Ba6Ir2N6O (R-3)

This crystal was built from Ba6Os2N6O (R-3) by replacing Os by Ru, then replacing Ru by Ir.

Method
PBEsol: plane-wave DFT (our DFT code), gave the structure
HSE06: hybrid DFT (our DFT code), relaxed for itself
CHGNet 0.3.0: machine-learned potential, relaxed for itself

Computing times, on virtual CPUs of a shared AMD EPYC server
Method | k-points | One run
PBEsol (our DFT code) | 5×5×5 | 97 s on 1 CPU
r2SCAN (our DFT code) | 5×5×5 | 93 s on 1 CPU
SCAN+rVV10 (VASP) | 5×5×5 | not given
HISS (our DFT code) | 5×5×5 | 82 s on 12 CPUs
HSE06 (our DFT code) | 5×5×5 | 58 s on 12 CPUs
CHGNet 0.3.0 | n/a | under 1 s on 1 CPU
One run is the wall time to compute the 15-atom cell from scratch, at fixed geometry with those k-points, plus any analysis of its bands, orbitals and charges, which differs between methods.

HSE06 tends to make a metal's bands too wide and its moments too large, so a GGA is often nearer to measurement. The spins were started parallel, and another order may lie lower.

Structure
The crystal is trigonal (R-3). Its primitive cell in POSCAR format:
Ba6Ir2N6O
1.0
3.974 2.2944 5.6437
-3.974 2.2944 5.6437
0 -4.5888 5.6437
N O Ba Ir
6 1 6 2
Direct
0.2569 0.475 0.0131
0.7431 0.525 0.9869
0.0131 0.2569 0.475
0.9869 0.7431 0.525
0.475 0.0131 0.2569
0.525 0.9869 0.7431
0 0 0
0.7615 0.1664 0.3144
0.2385 0.8336 0.6856
0.3144 0.7615 0.1664
0.6856 0.2385 0.8336
0.1664 0.3144 0.7615
0.8336 0.6856 0.2385
0.2487 0.2487 0.2487
0.7513 0.7513 0.7513

Properties
Property | Method and value
Formation energy (eV/atom) | PBEsol gives −0.794
Spin moment per atom (μB) | PBEsol gives 0.02, HSE06 gives 0.13
Volume per atom (Å³) | PBEsol gives 20.58, CHGNet 0.3.0 gives 22.21
Bulk modulus (GPa) | CHGNet 0.3.0 gives 30

It has no band gap in PBEsol, and the states at the Fermi level are mainly N p and Ir d. It has none in HISS or HSE06 either.

Stability
At 0 K, r2SCAN in our DFT code finds no imaginary vibration at the zone centre, though HSE06 finds it unstable, with imaginary vibration at the zone centre (down to 1421i cm⁻¹).